LiCu2AgCl4 (I-4)

LiCu2AgCl4 was derived from LiAg3Cl4 (I-42m) by replacing 66.7% of the Ag by Cu in an ordered pattern. The last HSE06 run on this cell left a stress of 0.9 GPa, so it isn't at rest in the electronic state that this run found.

VASP relaxed the cell in HSE06, with PBE PAW potentials (Li_sv, Cl, Cu, Ag), a 520 eV cutoff, Gaussian smearing of 0.02 eV, 25% exact exchange screened at 0.2 1/Å, and energies, forces and stresses corrected to twice the k-points along each axis by r2SCAN's change. A copy was also relaxed with r2SCAN (VASP) and the machine-learned potential PET-OMAD-S.

Computing times, on virtual CPUs of a shared Intel Xeon server
Method | k-points | One run
HSE06 (VASP) | 3×3×3 | 6.1 min on 8 CPUs
r2SCAN (VASP) | 6×6×6 | 3.1 min on 8 CPUs
r2SCAN0 (VASP) | 3×3×3 | 4.3 min on 8 CPUs
PET-OMAD-S | n/a | under 1 s on 1 CPU
One run is the wall time to compute the 8-atom cell from scratch, at fixed geometry with those k-points, plus any analysis of its bands, orbitals and charges, which differs between methods. Semilocal runs correct the energies, forces and stresses of HSE06 (VASP) for a coarse k-mesh, and a single run's time leaves them out.

Optical values are for the mean permittivity over polarisations, from direct transitions, broadened by 0.1 eV or more, and lack excitons, local fields and phonons. They have a k-mesh of their own (10×10×10), which can leave them a few per cent off. For HSE06 they come from its own bands, often on a coarser mesh. The onset of absorption is not the band gap. In tests on known crystals, it was typically 23% too low in PBEsol and 8% too low in r2SCAN, but 9% too high with the hybrid HSE06. In tests on transparent crystals, the index at 589 nm was typically 11% too high in PBEsol and 6% too high in r2SCAN, and 3 or 4% off with the hybrid HSE06. The HSE06 k-mesh is coarse, which can put its gap about 0.05 eV off.

Property | HSE06 | r2SCAN | PET-OMAD-S
Band gap (eV) | 2.79 | 1.35 | n/a
Formation energy (eV/atom) | −0.953 | −0.934 | −0.763
Volume per atom (Å³) | 22.00 | 21.14 | 20.45
Onset of strong absorption (10 per μm), in eV | 5.71 | 4.32 | n/a
Reflectance at 589 nm (%) | 8.3 | 11.0 | n/a

In HSE06 the gap is direct; the valence edge is mainly Cu d and Cl p; the conduction edge is mainly Cl s, Ag s and Cu s. r2SCAN0 typically makes a semiconductor's gap 0.7 eV too wide. The hybrid r2SCAN0 in the program VASP disagrees on the band gap, giving 3.69 eV.

At 0 K, PET-OMAD-S finds a vibration that is very soft or unstable. Its HSE06 energy of mixing from LiAg3Cl4 and LiCu3Cl4 in the I-42m structure is +4 meV/atom.

data_LiCu2AgCl4
_symmetry_space_group_name_H-M 'I-4'
_symmetry_Int_Tables_number 82
_cell_length_a 5.628
_cell_length_b 5.628
_cell_length_c 11.115
_cell_angle_alpha 90
_cell_angle_beta 90
_cell_angle_gamma 90
loop_
_atom_site_label
_atom_site_fract_x
_atom_site_fract_y
_atom_site_fract_z
Li1 0 0 0
Cl1 0.2668 0.2293 0.383
Cu1 0 0 0.5
Cu2 0.5 0 0.25
Ag1 0 0.5 0.25